Relaxed structures: WGeSi

In WGeSi, every W atom was replaced by Mo or Ta. Each began in the structure of WGeSi, and the atoms and the lattice relaxed within its symmetry.

TaGeSi (P4/mmm), relaxed in PBEsol (GPAW):
{"group": "P4/mmm", "cell": {"a": 3.312, "c": 8.307}, "sites": [["Ge", "2h", 0.5, 0.5, 0.1703], ["Si", "2g", 0, 0, 0.3388], ["Ta", "1a", 0, 0, 0], ["Ta", "1d", 0.5, 0.5, 0.5]]}

TaGeSi (P4/mmm), held on the lattice of WGeSi, relaxed in PBEsol (GPAW):
{"group": "P4/mmm", "cell": {"a": 3.257, "c": 8.013}, "sites": [["Ge", "2h", 0.5, 0.5, 0.1705], ["Si", "2g", 0, 0, 0.3375], ["Ta", "1a", 0, 0, 0], ["Ta", "1d", 0.5, 0.5, 0.5]]}
